Orthorhombic Ag2CdGeSeTe3 from first principles

Ag2CdGeSeTe3 was built from Ag2CdGeSeTe3 (Cm) by rearranging the Se and Te atoms into a pattern of space group Cc.

How was it computed?
The geometry is from r2SCAN (VASP, 500 eV cutoff) under symmetry constraints. Single-point runs followed with the hybrid HSE06 (VASP). Values from PBEsol (VASP) follow a separate relaxation.

Computing times, on virtual CPUs of a shared AMD EPYC server
Method | k-points | One run
r2SCAN (VASP) | 4×4×3 | not given
r2SCAN (GPAW) | 4×4×3 | 34 min on 8 CPUs
PBEsol (VASP) | 4×4×3 | not given
HSE06 (VASP) | 2×2×2 | not given
One run is the wall time to compute the 16-atom cell from scratch, at fixed geometry with those k-points, plus any analysis of its bands, orbitals and charges, which differs between methods.

Spin-orbit coupling is left out of the properties listed below, though the crystal holds Te.

Where are the atoms?
data_Ag2CdGeSeTe3
_symmetry_space_group_name_H-M 'Ama2'
_symmetry_Int_Tables_number 40
_cell_length_a 8.91
_cell_length_b 8.776
_cell_length_c 12.59
_cell_angle_alpha 90
_cell_angle_beta 90
_cell_angle_gamma 90
loop_
_atom_site_label
_atom_site_fract_x
_atom_site_fract_y
_atom_site_fract_z
Ge1 0.25 0.246 0.9992
Te1 0.5167 0.2438 0.3731
Ag1 0 0 0.7508
Ag2 0 0 0.2286
Cd1 0.25 0.2593 0.4991
Se1 0.25 0.0232 0.1136
Te2 0.25 0.4837 0.1246

Cd has 1 Se at 2.73 and 3 Te at 2.86 to 2.89 Å; Ge has 1 Se at 2.43 and 3 Te at 2.62 Å.

What does the calculation predict?
Band gap (eV): r2SCAN gives 0.00, HSE06 gives 0.47, PBEsol gives 0.00
Formation energy (eV/atom): r2SCAN gives −0.237, PBEsol gives −0.134
Volume per atom (Å³): r2SCAN gives 30.76, PBEsol gives 29.82

It has no band gap in r2SCAN.

What is known of its stability?
At 0 K, the machine-learned potential PET-OMat-S finds no imaginary vibration at the zone centre. In r2SCAN another ordering, of space group Cm, lies 5 meV/atom lower.